Relaxed structures: GaS

Shear strain was applied to GaS between [11-20] and [0001]. The strain is the decrease of the right angle between them, in hundredths of a radian. Only the atoms relaxed in the strained cells.

GaS (R-3m), relaxed in BEEF-vdW (VASP):
{"group": "R-3m", "cell": {"a": 3.659, "c": 24.538}, "sites": [["Ga", "6c", 0, 0, 0.0506], ["S", "6c", 0, 0, 0.239]]}

GaS (R-3m), relaxed in PBEsol+D3(BJ) (GPAW):
{"group": "R-3m", "cell": {"a": 3.565, "c": 22.496}, "sites": [["Ga", "6c", 0, 0, 0.0539], ["S", "6c", 0, 0, 0.2304]]}

GaS (R-3m), +0.75% shear strain between [11-20] and [0001], relaxed in HSE06+D3 (VASP):
{"group": "P-1", "cell": {"a": 3.592, "b": 3.592, "c": 8.156, "alpha": 89.79, "beta": 77.49, "gamma": 60.0}, "sites": [["Ga", "2i", 0.1009, 0.9504, 0.845], ["S", "2i", 0.4783, 0.7589, 0.2893]]}

GaS (R-3m), +0.75% shear strain between [11-20] and [0001], relaxed in rVV10 (our DFT code):
{"group": "P-1", "cell": {"a": 3.661, "b": 3.661, "c": 8.011, "alpha": 89.79, "beta": 77.0, "gamma": 60.0}, "sites": [["Ga", "2i", 0.1046, 0.9486, 0.8402], ["S", "2i", 0.4711, 0.7625, 0.2994]]}

GaS (R-3m), +0.75% shear strain between [11-20] and [0001], relaxed in r2SCAN+D3(BJ) (our DFT code):
{"group": "P-1", "cell": {"a": 3.587, "b": 3.587, "c": 8.006, "alpha": 89.79, "beta": 77.27, "gamma": 60.0}, "sites": [["Ga", "2i", 0.1027, 0.9496, 0.8431], ["S", "2i", 0.4746, 0.7607, 0.2943]]}

GaS (R-3m), +0.75% shear strain between [11-20] and [0001], relaxed in BEEF-vdW (VASP):
{"group": "P-1", "cell": {"a": 3.66, "b": 3.66, "c": 8.437, "alpha": 89.79, "beta": 77.69, "gamma": 60.0}, "sites": [["Ga", "2i", 0.1018, 0.9508, 0.8483], ["S", "2i", 0.48, 0.7573, 0.2829]]}

GaS (R-3m), +0.75% shear strain between [11-20] and [0001], relaxed in LDA (CP2K):
{"group": "P-1", "cell": {"a": 3.55, "b": 3.55, "c": 7.834, "alpha": 89.79, "beta": 77.12, "gamma": 60.0}, "sites": [["Ga", "2i", 0.1044, 0.9487, 0.841], ["S", "2i", 0.4694, 0.7633, 0.3016]]}

GaS (R-3m), +1.5% shear strain between [11-20] and [0001], relaxed in HSE06+D3 (VASP):
{"group": "P-1", "cell": {"a": 3.592, "b": 3.592, "c": 8.143, "alpha": 89.58, "beta": 77.69, "gamma": 60.0}, "sites": [["Ga", "2i", 0.0988, 0.9523, 0.845], ["S", "2i", 0.4826, 0.7547, 0.2893]]}

GaS (R-3m), +1.5% shear strain between [11-20] and [0001], relaxed in rVV10 (our DFT code):
{"group": "P-1", "cell": {"a": 3.661, "b": 3.661, "c": 7.998, "alpha": 89.58, "beta": 77.19, "gamma": 60.0}, "sites": [["Ga", "2i", 0.1027, 0.9503, 0.8402], ["S", "2i", 0.4751, 0.7586, 0.2994]]}

GaS (R-3m), +1.5% shear strain between [11-20] and [0001], relaxed in r2SCAN+D3(BJ) (our DFT code):
{"group": "P-1", "cell": {"a": 3.587, "b": 3.587, "c": 7.993, "alpha": 89.58, "beta": 77.46, "gamma": 60.0}, "sites": [["Ga", "2i", 0.1007, 0.9514, 0.8431], ["S", "2i", 0.4787, 0.7567, 0.2943]]}

GaS (R-3m), +1.5% shear strain between [11-20] and [0001], relaxed in BEEF-vdW (VASP):
{"group": "P-1", "cell": {"a": 3.66, "b": 3.66, "c": 8.424, "alpha": 89.58, "beta": 77.88, "gamma": 60.0}, "sites": [["Ga", "2i", 0.0963, 0.9565, 0.8484], ["S", "2i", 0.4871, 0.75, 0.2829]]}

GaS (R-3m), +1.5% shear strain between [11-20] and [0001], relaxed in LDA (CP2K):
{"group": "P-1", "cell": {"a": 3.55, "b": 3.55, "c": 7.821, "alpha": 89.58, "beta": 77.31, "gamma": 60.0}, "sites": [["Ga", "2i", 0.1026, 0.9505, 0.841], ["S", "2i", 0.4734, 0.7593, 0.3016]]}

GaS (R-3m), +2.25% shear strain between [11-20] and [0001], relaxed in HSE06+D3 (VASP):
{"group": "P-1", "cell": {"a": 3.592, "b": 3.592, "c": 8.131, "alpha": 89.37, "beta": 77.88, "gamma": 60.0}, "sites": [["Ga", "2i", 0.0968, 0.9544, 0.845], ["S", "2i", 0.4869, 0.7504, 0.2893]]}

GaS (R-3m), +2.25% shear strain between [11-20] and [0001], relaxed in rVV10 (our DFT code):
{"group": "P-1", "cell": {"a": 3.661, "b": 3.661, "c": 7.985, "alpha": 89.38, "beta": 77.39, "gamma": 60.0}, "sites": [["Ga", "2i", 0.1008, 0.9522, 0.8402], ["S", "2i", 0.4792, 0.7547, 0.2994]]}

GaS (R-3m), +2.25% shear strain between [11-20] and [0001], relaxed in r2SCAN+D3(BJ) (our DFT code):
{"group": "P-1", "cell": {"a": 3.587, "b": 3.587, "c": 7.981, "alpha": 89.37, "beta": 77.65, "gamma": 60.0}, "sites": [["Ga", "2i", 0.0987, 0.9533, 0.8431], ["S", "2i", 0.4828, 0.7527, 0.2942]]}

GaS (R-3m), +2.25% shear strain between [11-20] and [0001], relaxed in BEEF-vdW (VASP):
{"group": "P-1", "cell": {"a": 3.66, "b": 3.66, "c": 8.411, "alpha": 89.37, "beta": 78.08, "gamma": 60.0}, "sites": [["Ga", "2i", 0.0927, 0.9598, 0.8483], ["S", "2i", 0.4927, 0.7447, 0.2829]]}

GaS (R-3m), +2.25% shear strain between [11-20] and [0001], relaxed in PBEsol+D3(BJ) (GPAW):
{"group": "P-1", "cell": {"a": 3.565, "b": 3.565, "c": 7.738, "alpha": 77.32, "beta": 89.38, "gamma": 60.0}, "sites": [["Ga", "2i", 0.0501, 0.8965, 0.1617], ["S", "2i", 0.2409, 0.5281, 0.6913]]}

GaS (R-3m), +2.25% shear strain between [11-20] and [0001], relaxed in LDA (CP2K):
{"group": "P-1", "cell": {"a": 3.55, "b": 3.55, "c": 7.809, "alpha": 89.38, "beta": 77.5, "gamma": 60.0}, "sites": [["Ga", "2i", 0.1006, 0.9523, 0.841], ["S", "2i", 0.4777, 0.7554, 0.3016]]}
